Computed properties of Y2HfSiO7 (Cm)

This crystal was derived from Y2Hf2O7 (C2/m) by replacing 50% of the Hf by Ti in an ordered pattern, then replacing Ti by Si.

PBEsol: plane-wave DFT (VASP), gave the structure
MACE-MPA-0: machine-learned potential, relaxed for itself
r2SCAN: meta-GGA DFT (VASP), at the PBEsol geometry

Computing times, on virtual CPUs of a shared server
Method | k-points | One run
PBEsol (VASP) | 5×5×5 | 3.6 min on 1 CPU
r2SCAN (VASP) | 5×5×5 | 4.6 min on 2 CPUs
MACE-MPA-0 | n/a | under 1 s on 1 CPU
One run is the wall time to compute the 11-atom cell from scratch, at fixed geometry with those k-points, plus any analysis of its bands, orbitals and charges, which differs between methods.

Monoclinic, Cm (No. 8), with a = 6.774 Å, b = 9.190 Å, c = 5.169 Å, β = 101.0°
O 4b (0.232, 0.147, 0.229), 2a (0.423, 0, 0.672), 2a (0.025, 0, 0.535), 2a (0.608, 0, 0.225), 4b (0.252, 0.321, 0.795)
Y 4b (0.499, 0.197, 0.007)
Si 2a (0.231, 0, 0.414)
Hf 2a (0.746, 0, 0.592)

Y has 6 O at 2.15 to 2.49 Å; Hf has 5 O at 1.95 to 2.30 Å; Si has 4 O at 1.64 to 1.68 Å.

Property | Method and value
Band gap (eV) | PBEsol gives 4.65, r2SCAN gives 5.30
Formation energy (eV/atom) | PBEsol gives −3.447, MACE-MPA-0 gives −3.502
Volume per atom (Å³) | PBEsol gives 14.36, MACE-MPA-0 gives 14.92
Bulk modulus (GPa) | MACE-MPA-0 gives 106
Harmonic-mean electron mass (m_e) | PBEsol gives 0.475

In PBEsol the gap is indirect; the valence edge is mainly O p; the conduction edge is mainly O s and Y s.

At 0 K, MACE-MPA-0 finds no imaginary vibration in a supercell of 22 atoms.